Relaxed structures: Mo2S3Se

One point defect at a time was put into Mo2S3Se: Mo vacancy (next to 6 S); S-on-Mo antisite (next to 6 S); O interstitial. The perfect cell has 24 atoms. Its lattice was held, and the atoms relaxed.

A neutral O interstitial in Mo2S3Se (P3m1), 24-atom cell, relaxed in PBE+D3(BJ) (GPAW):
25
Lattice="6.3592 0 0 -3.1796 5.5072 0 0 0 12.2384" pbc="T T T"
S 0.125 1.74 1.377
S 3.326 1.761 1.35
S -1.472 4.465 1.35
S 1.729 4.486 1.357
Mo 1.766 0.792 2.85
Mo 4.876 0.793 2.887
Mo 0.14 3.606 2.887
Mo 3.31 3.573 2.917
Se 0.154 1.723 4.46
Se 3.31 1.72 4.621
Se -1.445 4.499 4.621
Se 1.719 4.491 4.655
S 0.866 1.312 6.431
S 4.675 0.957 7.898
S -0.102 3.698 7.898
S 3.115 3.685 7.873
O 1.525 0.932 8.407
Mo 1.513 4.61 9.417
Mo -0.046 1.838 9.478
Mo 3.067 1.831 9.466
Mo -1.663 4.654 9.466
S 4.697 0.945 10.98
S -0.08 3.686 10.98
S 3.122 3.681 10.97
S 1.523 0.933 11.077
